Relaxed structures: MgZn6Se5Te2

One point defect at a time was put into MgZn6Se5Te2: Se vacancy (site 1 of 5); Se vacancy (site 4 of 5); Se vacancy (site 5 of 5). The perfect cell has 42 atoms. Its lattice was held, and the atoms relaxed.

MgZn6Se5Te2 (R3m), relaxed in HSE06:
{"group": "R3m", "cell": {"a": 4.142, "c": 71.472}, "sites": [["Mg", "3a", 0, 0, 0.2905], ["Se", "3a", 0, 0, 0.0387], ["Se", "3a", 0, 0, 0.1746], ["Se", "3a", 0, 0, 0.3266], ["Se", "3a", 0, 0, 0.4626], ["Se", "3a", 0, 0, 0.7507], ["Te", "3a", 0, 0, 0.6067], ["Te", "3a", 0, 0, 0.8892], ["Zn", "3a", 0, 0, 0.0042], ["Zn", "3a", 0, 0, 0.1401], ["Zn", "3a", 0, 0, 0.4281], ["Zn", "3a", 0, 0, 0.5699], ["Zn", "3a", 0, 0, 0.7161], ["Zn", "3a", 0, 0, 0.8521]]}

A neutral Se vacancy (site 1 of 5) in MgZn6Se5Te2 (R3m), 42-atom cell, relaxed in HSE06:
41
Lattice="-0.0001 -7.1748 0 -6.2134 -3.5875 0 -2.0711 -1.1959 -23.824" pbc="T T T"
Zn -6.212 -8.943 -23.403
Zn -3.647 -4.5 -23.402
Se -1.909 -1.291 -21.307
Se -6.12 -8.427 -21.06
Se -4.048 -4.838 -21.059
Zn -3.934 -7.296 -20.414
Zn -6.184 -3.683 -20.307
Zn -1.974 -3.568 -20.307
Se -4.069 -7.218 -17.917
Se -6.159 -3.627 -17.849
Se -2.01 -3.617 -17.849
Zn -6.144 -6.02 -17.082
Zn -2.028 -6.019 -17.075
Zn -4.087 -2.412 -17.079
Se -6.197 -5.989 -14.61
Se -2.065 -5.985 -14.603
Se -4.134 -2.397 -14.608
Zn -6.209 -8.374 -13.814
Zn -4.141 -4.784 -13.809
Zn -2.065 -1.202 -13.819
Se -2.111 -8.358 -11.346
Se -6.247 -8.345 -11.343
Se -4.192 -4.755 -11.336
Zn -6.277 -10.727 -10.541
Zn -4.174 -7.144 -10.549
Zn -2.115 -3.576 -10.547
Te -6.368 -10.675 -7.884
Te -4.218 -7.112 -7.892
Te -2.165 -3.555 -7.89
Zn -4.253 -9.525 -6.929
Zn -6.305 -5.907 -6.929
Zn -2.214 -5.898 -6.732
Te -4.315 -9.567 -4.303
Te -6.3 -5.832 -4.303
Te -2.356 -5.816 -4.064
Mg -2.242 -8.341 -3.146
Mg -6.326 -8.239 -3.146
Mg -4.458 -4.602 -2.683
Se -6.215 -8.402 -0.568
Se -2.046 -1.181 -0.568
Zn -5.563 -3.964 -0.194

A neutral Se vacancy (site 1 of 5) in MgZn6Se5Te2 (R3m), 42-atom cell, relaxed in PBEsol:
41
Lattice="-0.0001 -7.0896 0 -6.1396 -3.5449 0 -2.0465 -1.1817 -23.601" pbc="T T T"
Zn -6.137 -8.83 -23.178
Zn -3.608 -4.451 -23.177
Se -1.894 -1.271 -21.113
Se -6.054 -8.316 -20.852
Se -4.012 -4.779 -20.851
Zn -3.895 -7.204 -20.217
Zn -6.117 -3.627 -20.119
Zn -1.963 -3.525 -20.119
Se -4.025 -7.129 -17.748
Se -6.093 -3.58 -17.684
Se -1.992 -3.57 -17.683
Zn -6.074 -5.946 -16.926
Zn -2.008 -5.942 -16.915
Zn -4.045 -2.382 -16.921
Se -6.125 -5.917 -14.479
Se -2.043 -5.912 -14.468
Se -4.087 -2.368 -14.475
Zn -6.135 -8.274 -13.691
Zn -4.093 -4.726 -13.683
Zn -2.041 -1.188 -13.697
Se -2.082 -8.263 -11.249
Se -6.168 -8.246 -11.244
Se -4.141 -4.699 -11.234
Zn -4.118 -7.062 -10.458
Zn -2.085 -3.538 -10.455
Zn -6.202 -10.601 -10.45
Te -6.297 -10.546 -7.822
Te -4.155 -7.03 -7.83
Te -2.132 -3.524 -7.828
Zn -4.196 -9.418 -6.885
Zn -6.222 -5.839 -6.886
Zn -2.185 -5.83 -6.655
Te -4.257 -9.491 -4.292
Te -6.19 -5.75 -4.293
Te -2.342 -5.739 -4.026
Mg -2.208 -8.259 -3.123
Mg -6.232 -8.14 -3.123
Mg -4.412 -4.545 -2.571
Se -6.144 -8.34 -0.543
Se -1.99 -8.235 -0.544
Zn -5.533 -3.897 -0.136

A neutral Se vacancy (site 1 of 5) in MgZn6Se5Te2 (R3m), 42-atom cell, relaxed in r2SCAN:
41
Lattice="-0.0001 -7.1391 0 -6.1825 -3.5696 0 -2.0608 -1.19 -23.6995" pbc="T T T"
Zn -6.182 -8.905 -23.269
Zn -3.625 -4.474 -23.269
Se -1.899 -1.285 -21.195
Se -6.09 -8.382 -20.942
Se -4.031 -4.815 -20.941
Zn -3.914 -7.26 -20.305
Zn -6.154 -3.662 -20.2
Zn -1.967 -3.55 -20.2
Se -4.048 -7.182 -17.822
Se -6.13 -3.609 -17.755
Se -2 -3.598 -17.755
Zn -6.112 -5.99 -16.995
Zn -2.018 -5.988 -16.987
Zn -4.067 -2.4 -16.991
Se -6.166 -5.96 -14.537
Se -2.055 -5.955 -14.529
Se -4.114 -2.385 -14.535
Zn -2.054 -1.197 -13.754
Zn -6.178 -8.332 -13.748
Zn -4.12 -4.76 -13.742
Se -6.216 -8.303 -11.291
Se -2.1 -8.317 -11.295
Se -4.171 -4.731 -11.283
Zn -6.247 -10.674 -10.494
Zn -4.153 -7.109 -10.501
Zn -2.105 -3.558 -10.499
Te -6.338 -10.621 -7.85
Te -4.198 -7.076 -7.857
Te -2.155 -3.537 -7.856
Zn -4.233 -9.477 -6.901
Zn -6.275 -5.877 -6.901
Zn -2.204 -5.869 -6.701
Te -4.297 -9.519 -4.29
Te -6.271 -5.799 -4.29
Te -2.347 -5.786 -4.048
Mg -2.235 -8.301 -3.121
Mg -6.296 -8.195 -3.12
Mg -4.439 -4.577 -2.649
Se -6.186 -8.37 -0.548
Se -2.028 -8.309 -0.548
Zn -5.519 -3.953 -0.172

A neutral Se vacancy (site 4 of 5) in MgZn6Se5Te2 (R3m), 42-atom cell, relaxed in HSE06:
41
Lattice="0 -7.1747 0 -6.2134 -3.5873 0 -2.0711 -1.1958 -23.824" pbc="T T T"
Zn -6.078 -8.26 -23.495
Zn -8.126 -4.711 -23.495
Zn -3.938 -4.659 -23.367
Se -6.045 -8.242 -21.04
Se -1.881 -1.104 -21.04
Se -3.865 -4.617 -20.875
Zn -6.04 -10.63 -20.368
Zn -3.947 -7.081 -20.368
Zn -7.913 -6.953 -19.788
Se -4.208 -7.16 -17.877
Se -6.239 -3.642 -17.877
Zn -6.793 -6.307 -17.579
Zn -4.673 -9.293 -16.9
Zn -2.106 -6.566 -16.9
Se -6.416 -6.089 -14.844
Se -4.269 -9.633 -14.561
Se -2.198 -6.045 -14.561
Zn -4.39 -4.92 -13.93
Zn -6.344 -8.36 -13.818
Zn -2.133 -1.305 -13.818
Se -6.311 -8.41 -11.362
Se -4.255 -4.841 -11.433
Se -2.16 -1.251 -11.362
Zn -4.234 -7.208 -10.585
Zn -6.293 -3.641 -10.585
Zn -2.18 -3.643 -10.587
Te -6.248 -10.776 -7.932
Te -4.177 -7.188 -7.932
Te -2.114 -3.606 -7.932
Zn -4.175 -9.577 -6.901
Zn -6.247 -5.992 -6.907
Zn -2.103 -5.992 -6.901
Te -4.1 -9.53 -4.27
Te -2.025 -5.951 -4.27
Te -6.155 -5.939 -4.272
Mg -6.169 -8.326 -3.025
Mg -4.076 -4.739 -3.012
Mg -2.016 -1.17 -3.025
Se -6.074 -8.279 -0.447
Se -1.928 -8.285 -0.447
Se -3.954 -4.668 -0.432

A neutral Se vacancy (site 4 of 5) in MgZn6Se5Te2 (R3m), 42-atom cell, relaxed in PBEsol:
41
Lattice="0 -7.0895 0 -6.1396 -3.5447 0 -2.0465 -1.1816 -23.601" pbc="T T T"
Zn -6.007 -8.16 -23.242
Zn -8.03 -4.657 -23.242
Zn -3.887 -4.601 -23.11
Se -5.986 -8.138 -20.811
Se -1.86 -1.105 -20.811
Se -3.807 -4.555 -20.643
Zn -5.969 -10.504 -20.157
Zn -3.901 -6.997 -20.157
Zn -7.833 -6.879 -19.56
Se -4.184 -7.055 -17.702
Se -6.161 -3.631 -17.702
Zn -6.732 -6.244 -17.395
Zn -4.611 -9.187 -16.748
Zn -2.081 -6.48 -16.748
Se -6.339 -6.017 -14.735
Se -2.169 -5.965 -14.427
Se -4.209 -2.43 -14.427
Zn -4.338 -4.861 -13.817
Zn -6.26 -8.258 -13.709
Zn -2.101 -1.282 -13.709
Se -6.231 -8.307 -11.276
Se -4.202 -4.783 -11.346
Se -2.129 -1.233 -11.276
Zn -4.178 -7.121 -10.507
Zn -6.215 -3.593 -10.507
Zn -2.152 -3.599 -10.513
Te -6.172 -10.646 -7.884
Te -4.125 -7.102 -7.884
Te -2.088 -3.562 -7.886
Zn -4.124 -9.463 -6.861
Zn -6.172 -5.92 -6.87
Zn -2.077 -5.92 -6.861
Te -4.056 -9.419 -4.265
Te -6.083 -5.869 -4.269
Te -2.004 -5.882 -4.265
Mg -6.1 -8.228 -2.982
Mg -4.031 -4.684 -2.966
Mg -1.996 -1.159 -2.982
Se -6.001 -8.183 -0.403
Se -1.906 -8.185 -0.403
Se -3.898 -4.608 -0.384

A neutral Se vacancy (site 4 of 5) in MgZn6Se5Te2 (R3m), 42-atom cell, relaxed in r2SCAN:
41
Lattice="0 -7.139 0 -6.1826 -3.5695 0 -2.0609 -1.1898 -23.6995" pbc="T T T"
Zn -6.049 -8.217 -23.354
Zn -8.085 -4.69 -23.354
Zn -3.914 -4.633 -23.222
Se -6.019 -8.198 -20.914
Se -1.871 -1.104 -20.914
Se -3.838 -4.589 -20.745
Zn -6.008 -10.578 -20.256
Zn -3.927 -7.044 -20.256
Zn -7.869 -6.916 -19.642
Se -4.194 -7.12 -17.781
Se -6.208 -3.632 -17.781
Zn -6.766 -6.28 -17.475
Zn -4.651 -9.247 -16.817
Zn -2.096 -6.534 -16.817
Se -6.385 -6.06 -14.779
Se -4.244 -9.587 -14.492
Se -2.186 -6.011 -14.492
Zn -4.368 -4.895 -13.867
Zn -6.31 -8.319 -13.759
Zn -2.122 -1.295 -13.759
Se -4.234 -4.818 -11.386
Se -6.279 -8.367 -11.317
Se -2.148 -1.244 -11.317
Zn -4.211 -7.173 -10.542
Zn -6.262 -3.621 -10.542
Zn -2.169 -3.625 -10.546
Te -6.217 -10.722 -7.903
Te -4.156 -7.153 -7.903
Te -2.104 -3.588 -7.904
Zn -4.155 -9.53 -6.876
Zn -6.216 -5.962 -6.885
Zn -2.093 -5.962 -6.876
Te -4.082 -9.484 -4.261
Te -6.126 -5.91 -4.264
Te -2.016 -5.922 -4.261
Mg -6.14 -8.285 -3.002
Mg -4.058 -4.716 -2.988
Mg -2.007 -1.165 -3.002
Se -6.043 -8.239 -0.426
Se -1.919 -8.243 -0.426
Se -3.93 -4.642 -0.409

A neutral Se vacancy (site 5 of 5) in MgZn6Se5Te2 (R3m), 42-atom cell, relaxed in HSE06:
41
Lattice="0 -7.1747 0 -6.2134 -3.5873 0 -2.0711 -1.1958 -23.824" pbc="T T T"
Zn -6.386 -8.453 -23.543
Zn -2.229 -1.304 -23.543
Zn -4.445 -4.958 -22.93
Se -6.12 -8.412 -21.086
Se -2.06 -8.269 -21.086
Zn -4.272 -6.764 -20.557
Zn -5.922 -3.905 -20.557
Zn -7.762 -6.873 -20.184
Se -4.06 -7.054 -18.025
Se -6.068 -3.576 -18.025
Se -1.966 -3.527 -17.833
Zn -4.081 -9.464 -17.192
Zn -1.952 -5.977 -17.192
Zn -6.064 -5.893 -17.073
Se -4.082 -9.514 -14.695
Se -1.996 -5.953 -14.695
Se -6.142 -5.938 -14.621
Zn -6.152 -8.347 -13.857
Zn -2.02 -8.329 -13.857
Zn -4.063 -4.737 -13.873
Se -6.19 -8.357 -11.377
Se -4.109 -4.764 -11.388
Se -2.048 -1.182 -11.377
Zn -4.121 -7.159 -10.574
Zn -6.19 -3.577 -10.574
Zn -2.051 -3.576 -10.561
Te -4.168 -7.186 -7.906
Te -6.236 -3.604 -7.906
Te -2.103 -3.606 -7.891
Zn -4.177 -9.575 -6.857
Zn -6.246 -5.998 -6.867
Zn -2.096 -6.005 -6.857
Te -4.267 -9.586 -4.209
Te -2.151 -6.077 -4.209
Te -6.311 -6.035 -4.222
Mg -4.218 -4.827 -3.022
Mg -6.357 -8.405 -2.92
Mg -2.173 -1.303 -2.92
Se -4.284 -4.865 -0.441
Se -0.255 -4.832 -0.317
Se -2.241 -1.392 -0.317

A neutral Se vacancy (site 5 of 5) in MgZn6Se5Te2 (R3m), 42-atom cell, relaxed in PBEsol:
41
Lattice="0 -7.0895 0 -6.1396 -3.5447 0 -2.0465 -1.1816 -23.601" pbc="T T T"
Zn -6.337 -8.364 -23.284
Zn -2.226 -1.306 -23.284
Zn -4.419 -4.914 -22.636
Se -6.028 -8.324 -20.862
Se -2.036 -8.148 -20.862
Zn -4.252 -6.615 -20.383
Zn -5.808 -3.92 -20.383
Zn -7.642 -6.775 -19.976
Se -4.006 -6.96 -17.878
Se -5.985 -3.534 -17.878
Se -1.938 -3.482 -17.649
Zn -4.031 -9.341 -17.048
Zn -1.919 -5.91 -17.048
Zn -5.983 -5.818 -16.918
Se -4.031 -9.395 -14.573
Se -1.965 -5.883 -14.573
Se -6.063 -5.864 -14.49
Zn -4.006 -4.676 -13.762
Zn -6.076 -8.246 -13.741
Zn -1.993 -8.229 -13.741
Se -6.113 -8.256 -11.284
Se -4.055 -4.704 -11.3
Se -2.02 -1.166 -11.284
Zn -4.068 -7.07 -10.492
Zn -6.111 -3.532 -10.492
Zn -2.023 -3.531 -10.475
Te -4.114 -7.098 -7.853
Te -6.157 -3.559 -7.853
Te -2.075 -3.561 -7.834
Zn -4.124 -9.457 -6.809
Zn -6.167 -5.924 -6.822
Zn -2.066 -5.933 -6.809
Te -4.226 -9.466 -4.195
Te -6.239 -5.965 -4.212
Te -2.125 -6.017 -4.195
Mg -4.166 -4.769 -2.977
Mg -6.294 -8.301 -2.862
Mg -2.15 -1.3 -2.862
Se -4.244 -4.813 -0.395
Se -0.295 -4.779 -0.255
Se -2.24 -1.411 -0.255

A neutral Se vacancy (site 5 of 5) in MgZn6Se5Te2 (R3m), 42-atom cell, relaxed in r2SCAN:
41
Lattice="0 -7.139 0 -6.1826 -3.5695 0 -2.0609 -1.1898 -23.6995" pbc="T T T"
Zn -6.365 -8.415 -23.398
Zn -2.227 -1.305 -23.398
Zn -4.437 -4.942 -22.75
Se -6.084 -8.37 -20.96
Se -2.047 -8.223 -20.96
Zn -4.276 -6.682 -20.461
Zn -5.864 -3.932 -20.461
Zn -7.709 -6.83 -20.07
Se -4.037 -7.012 -17.943
Se -6.03 -3.56 -17.943
Se -1.955 -3.508 -17.735
Zn -4.06 -9.412 -17.113
Zn -1.937 -5.949 -17.113
Zn -6.029 -5.861 -16.987
Se -4.06 -9.463 -14.629
Se -1.982 -5.924 -14.629
Se -6.108 -5.906 -14.55
Zn -6.12 -8.304 -13.795
Zn -2.008 -8.287 -13.795
Zn -4.038 -4.711 -13.813
Se -6.157 -8.315 -11.328
Se -4.086 -4.739 -11.341
Se -2.036 -1.175 -11.328
Zn -4.099 -7.122 -10.529
Zn -6.156 -3.558 -10.529
Zn -2.039 -3.557 -10.514
Te -4.146 -7.15 -7.874
Te -6.204 -3.586 -7.874
Te -2.092 -3.587 -7.857
Zn -4.156 -9.527 -6.829
Zn -6.214 -5.967 -6.84
Zn -2.085 -5.975 -6.829
Te -4.25 -9.539 -4.195
Te -6.282 -6.007 -4.21
Te -2.142 -6.05 -4.195
Mg -4.199 -4.804 -2.995
Mg -6.331 -8.363 -2.89
Mg -2.164 -1.301 -2.89
Se -4.266 -4.843 -0.416
Se -0.271 -4.809 -0.285
Se -2.24 -1.4 -0.285
